Relaxed structures: In3GaSe4

Biaxial strain was applied to a sheet of In3GaSe4 in its plane. Positive strain is tensile. Only the atoms relaxed in the strained cells.

A sheet of In3GaSe4, +1% biaxial strain in its plane, relaxed in PBEsol (VASP):
16
Lattice="7.9411 0.0004 0 -3.9702 6.8766 0 0 0 18.237" pbc="T T F"
Se 4.007 4.606 6.449
Se 6.049 1.2 6.5
Se 1.892 1.162 6.595
Se -0.033 4.496 6.595
Ga -0.015 2.283 7.708
In 3.985 2.317 7.74
In 2.014 5.731 7.74
In -2.017 5.712 7.902
In -0.032 2.273 10.335
In 3.999 2.293 10.497
Ga -2 5.722 10.529
In 2 5.755 10.497
Se 1.952 1.058 11.642
Se -0.093 4.6 11.642
Se 4.064 4.639 11.737
Se 5.992 1.168 11.789

A sheet of In3GaSe4, +2% biaxial strain in its plane, relaxed in PBEsol (VASP):
16
Lattice="8.0197 0.0004 0 -4.0095 6.9446 0 0 0 18.237" pbc="T T F"
Se 6.112 1.214 6.524
Se 4.044 4.65 6.467
Se 1.908 1.178 6.613
Se -0.03 4.536 6.613
Ga -0.013 2.307 7.718
In 4.024 2.34 7.738
In 2.033 5.787 7.738
In -2.036 5.769 7.891
In -0.032 2.297 10.346
In 4.038 2.315 10.499
Ga -2.018 5.779 10.519
In 2.019 5.812 10.499
Se 1.974 1.064 11.624
Se -0.096 4.65 11.624
Se 4.108 4.686 11.713
Se 6.048 1.177 11.77

A sheet of In3GaSe4, +4% biaxial strain in its plane, relaxed in PBEsol (VASP):
16
Lattice="8.177 0.0004 0 -4.0881 7.0808 0 0 0 18.237" pbc="T T F"
Se 4.118 4.738 6.507
Se 6.237 1.24 6.571
Se 1.941 1.209 6.651
Se -0.027 4.617 6.651
Ga -0.01 2.354 7.731
In 4.1 2.385 7.735
In 2.071 5.899 7.735
In -2.074 5.883 7.875
In -0.03 2.343 10.362
In 4.115 2.358 10.502
Ga -2.055 5.895 10.506
In 2.056 5.925 10.502
Se 2.018 1.077 11.586
Se -0.103 4.749 11.586
Se 6.162 1.197 11.73
Se 4.192 4.781 11.666
